Relaxed structures: CaSnO3

In CaSnO3, every Ca atom was replaced by Mg, Sr or Pb. Each began in the structure of CaSnO3, and the atoms and the lattice relaxed within its symmetry.

MgSnO3 (Pm-3m), unstable to distortion according to a learned potential, relaxed in PBE (GPAW):
{"group": "Pm-3m", "cell": {"a": 4.015}, "sites": [["Mg", "1b", 0.5, 0.5, 0.5], ["O", "3d", 0, 0, 0.5], ["Sn", "1a", 0, 0, 0]]}

PbSnO3 (Pm-3m), held on the lattice of CaSnO3, relaxed in PBEsol (VASP):
{"group": "Pm-3m", "cell": {"a": 4.023}, "sites": [["O", "3d", 0, 0, 0.5], ["Pb", "1b", 0.5, 0.5, 0.5], ["Sn", "1a", 0, 0, 0]]}

PbSnO3 (Pm-3m), held on the lattice of CaSnO3, relaxed in PBE (GPAW):
{"group": "Pm-3m", "cell": {"a": 4.056}, "sites": [["O", "3d", 0, 0, 0.5], ["Pb", "1b", 0.5, 0.5, 0.5], ["Sn", "1a", 0, 0, 0]]}
